Ti8Fe6IrPt (I4/mmm)

Ti8Fe6IrPt was derived from Ti4Fe3Rh (P4/mmm) by replacing 50% of the Rh by Ir in an ordered pattern, then replacing Rh by Pt.

Structure relaxed by r2SCAN in our DFT code. Relaxed separately: the hybrid HSE06 (our DFT code) and PBEsol (our DFT code).

Computing times, on virtual CPUs of a shared AMD EPYC server
Method | k-points | One run
r2SCAN (our DFT code) | 7×7×7 | 2.2 min on 1 CPU
PBEsol (our DFT code) | 7×7×7 | 83 s on 1 CPU
OFR2 (VASP) | 7×7×7 | not given
r2SCAN+rVV10 (our DFT code) | 7×7×7 | 64 s on 2 CPUs
HSE06 (our DFT code) | 7×7×7 | 2.3 min on 16 CPUs
HISS (our DFT code) | 7×7×7 | 68 s on 16 CPUs
PBEsol+DMFT (w2dynamics) | 8×8×8 | not given
One run is the wall time to compute the 16-atom cell from scratch, at fixed geometry with those k-points, plus any analysis of its bands, orbitals and charges, which differs between methods. DMFT's k-points and times are for primitive cells, which can have fewer atoms, and one run covers its bands and all the iterations of its loop.

The properties listed below are for a state with no moment on Fe. HSE06 tends to make a metal's bands too wide and its moments too large, so a GGA is often nearer to measurement. The density of states is a broadened average over interpolated bands, and can be 20% or more from the value at the Fermi level itself.

Formation energy (eV/atom): r2SCAN gives −0.378, HSE06 gives −0.211, PBEsol gives −0.548
Volume per atom (Å³): r2SCAN gives 13.32, HSE06 gives 13.24, PBEsol gives 13.04
Bulk modulus (GPa): r2SCAN gives 209, PBEsol gives 214
Density of states within 0.4 eV of E_F (states/eV per atom): r2SCAN gives 0.71, HSE06 gives 0.38, PBEsol gives 0.77
Shear modulus (GPa): r2SCAN gives 85, PBEsol gives 80

It has no band gap in r2SCAN, and the states at the Fermi level are mainly Ti d and Fe d. It has none in HSE06 or HISS either. Dynamical mean-field theory (PBEsol+DMFT in w2dynamics; U = 6.6 eV and J = 0.82 eV on Fe d; U = 3.7 eV and J = 0.57 eV on Ti d) describes the paramagnet at 600 K. Such results depend on U and J. The paramagnet is a Fermi liquid. It has a mass enhancement of 1.3 and no large unscreened d moment.

At 0 K, PBEsol finds no imaginary vibration at the zone centre.

The crystal is tetragonal (I4/mmm). Its primitive cell in extended XYZ format, in Å:
16
Lattice="-2.9362 2.9362 0 -2.9362 -2.9362 0 2.9362 0 12.359" pbc="T T T"
Ti 0 0 1.469
Ti -2.936 0 1.469
Ti 0 0 10.89
Ti -2.936 0 10.89
Ti 0 0 4.426
Ti -2.936 0 4.426
Ti 0 0 7.933
Ti -2.936 0 7.933
Fe -1.468 -1.468 0.01
Fe -1.468 -1.468 12.349
Fe -1.468 -1.468 2.981
Fe -1.468 1.468 2.94
Fe -1.468 -1.468 9.378
Fe -1.468 1.468 9.419
Ir -1.468 -1.468 6.18
Pt -1.468 1.468 6.18